Relaxed structures: Zr3SiO8

In Zr3SiO8, a fraction x of the Zr atoms was replaced by Hf. Every composition used one cell of 24 atoms with 6 of these sites, and the atoms and the lattice relaxed.

HfZr5Si2O16 (I-4m2), relaxed in PBEsol (VASP):
{"group": "I-4m2", "cell": {"a": 7.079, "c": 10.003}, "sites": [["Hf", "2d", 0, 0.5, 0.75], ["O", "8i", 0, 0.1937, 0.3478], ["O", "8i", 0, 0.1951, 0.846], ["O", "8i", 0, 0.3031, 0.0985], ["O", "8i", 0, 0.3053, 0.5988], ["Si", "4e", 0, 0, 0.2502], ["Zr", "2c", 0, 0.5, 0.25], ["Zr", "8g", 0.2496, 0.2496, 0.5]]}

Hf3Zr3Si2O16 (F222), relaxed in PBEsol (VASP):
{"group": "F222", "cell": {"a": 9.97, "b": 9.981, "c": 9.989}, "sites": [["Hf", "4a", 0, 0, 0], ["Hf", "8h", 0.25, 0.25, 0.0005], ["O", "16k", 0.0984, 0.1516, 0.097], ["O", "16k", 0.0996, 0.1519, 0.5981], ["O", "16k", 0.1524, 0.0964, 0.848], ["O", "16k", 0.1533, 0.0983, 0.3474], ["Si", "8i", 0.25, 0.0002, 0.25], ["Zr", "4b", 0, 0, 0.5], ["Zr", "8j", 0.0003, 0.25, 0.25]]}

Hf5ZrSi2O16 (I-4m2), relaxed in PBEsol (VASP):
{"group": "I-4m2", "cell": {"a": 7.034, "c": 9.958}, "sites": [["Hf", "2c", 0, 0.5, 0.25], ["Hf", "8g", 0.2496, 0.2496, 0.5], ["O", "8i", 0, 0.1945, 0.6512], ["O", "8i", 0, 0.196, 0.1531], ["O", "8i", 0, 0.3015, 0.9022], ["O", "8i", 0, 0.3038, 0.4019], ["Si", "4e", 0, 0, 0.2502], ["Zr", "2d", 0, 0.5, 0.75]]}
